Relaxed structures: Ga4SeS3

In Ga4SeS3, every Ga atom was replaced by Al or In. Each began in the structure of Ga4SeS3, and the atoms and the lattice relaxed within its symmetry.

Ga4SeS3 (Cm), relaxed in rev-vdW-DF2 (VASP):
{"group": "Cm", "cell": {"a": 15.785, "b": 3.66, "c": 6.334, "beta": 97.63}, "sites": [["Ga", "2a", 0.0766, 0, 0.0292], ["Ga", "2a", 0.0771, 0.5, 0.522], ["Ga", "2a", 0.4203, 0.5, 0.9737], ["Ga", "2a", 0.4207, 0, 0.4734], ["S", "2a", 0.1452, 0, 0.381], ["S", "2a", 0.352, 0, 0.1179], ["S", "2a", 0.3525, 0.5, 0.6173], ["Se", "2a", 0.1555, 0.5, 0.8854]]}

Al4SeS3 (Cm), relaxed in rev-vdW-DF2 (VASP):
{"group": "Cm", "cell": {"a": 16.078, "b": 3.63, "c": 6.282, "beta": 97.4}, "sites": [["Al", "2a", 0.082, 0.5, 0.528], ["Al", "2a", 0.0828, 0, 0.0269], ["Al", "2a", 0.4202, 0, 0.4784], ["Al", "2a", 0.421, 0.5, 0.9687], ["S", "2a", 0.1472, 0, 0.3827], ["S", "2a", 0.1482, 0.5, 0.882], ["S", "2a", 0.3544, 0.5, 0.6186], ["Se", "2a", 0.3443, 0, 0.1147]]}

In4SeS3 (Cm), relaxed in rev-vdW-DF2 (VASP):
{"group": "Cm", "cell": {"a": 16.605, "b": 3.941, "c": 6.822, "beta": 97.81}, "sites": [["In", "2a", 0.0835, 0, 0.0307], ["In", "2a", 0.0844, 0.5, 0.5253], ["In", "2a", 0.4131, 0.5, 0.9712], ["In", "2a", 0.4137, 0, 0.4712], ["S", "2a", 0.1553, 0, 0.3844], ["S", "2a", 0.3424, 0, 0.1148], ["S", "2a", 0.3426, 0.5, 0.6139], ["Se", "2a", 0.1651, 0.5, 0.8887]]}

Al4SeS3 (P1), held on the lattice of Ga4SeS3, relaxed in rev-vdW-DF2 (VASP):
8
Lattice="-0.001 3.6614 0.0001 0.8141 -0.0004 -6.2799 -7.8978 -1.8286 0.0314" pbc="T T T"
Al -5.848 1.832 -6.049
S -1.645 1.831 -5.533
S -5.07 1.832 -3.858
Al -0.882 1.831 -3.316
Al -6.227 0.001 -2.98
S -2.028 0 -2.398
Se -5.331 0.002 -0.696
Al -1.308 0.001 -0.164
